Relaxed structures: Ta2ZrS2Se4

In Ta2ZrS2Se4, every Zr atom was replaced by Hf or W. Each began in the structure of Ta2ZrS2Se4, and the atoms and the lattice relaxed within its symmetry.

Ta2HfS2Se4 (P3m1), unstable to distortion according to a learned potential, relaxed in r2SCAN+rVV10 (VASP):
{"group": "P3m1", "cell": {"a": 3.475, "c": 19.717}, "sites": [["Hf", "1a", 0, 0, 0.6532], ["S", "1b", "1/3", "2/3", 0.5738], ["S", "1b", "1/3", "2/3", 0.7325], ["Se", "1a", 0, 0, 0.2481], ["Se", "1a", 0, 0, 0.4163], ["Se", "1b", "1/3", "2/3", 0.0859], ["Se", "1b", "1/3", "2/3", 0.9177], ["Ta", "1a", 0, 0, 0.0017], ["Ta", "1b", "1/3", "2/3", 0.3323]]}

Ta2WS2Se4 (P3m1), unstable to distortion according to a learned potential, relaxed in LDA (GPAW):
{"group": "P3m1", "cell": {"a": 3.295, "c": 19.31}, "sites": [["S", "1b", "1/3", "2/3", 0.5737], ["S", "1b", "1/3", "2/3", 0.7291], ["Se", "1a", 0, 0, 0.2451], ["Se", "1a", 0, 0, 0.4207], ["Se", "1b", "1/3", "2/3", 0.0906], ["Se", "1b", "1/3", "2/3", 0.9149], ["Ta", "1a", 0, 0, 0.0029], ["Ta", "1b", "1/3", "2/3", 0.3329], ["W", "1a", 0, 0, 0.6515]]}

Ta2WS2Se4 (P3m1), unstable to distortion according to a learned potential, relaxed in r2SCAN+rVV10 (VASP):
{"group": "P3m1", "cell": {"a": 3.357, "c": 19.791}, "sites": [["S", "1b", "1/3", "2/3", 0.5774], ["S", "1b", "1/3", "2/3", 0.7291], ["Se", "1a", 0, 0, 0.2474], ["Se", "1a", 0, 0, 0.4186], ["Se", "1b", "1/3", "2/3", 0.0866], ["Se", "1b", "1/3", "2/3", 0.9153], ["Ta", "1a", 0, 0, 0.001], ["Ta", "1b", "1/3", "2/3", 0.333], ["W", "1a", 0, 0, 0.6533]]}
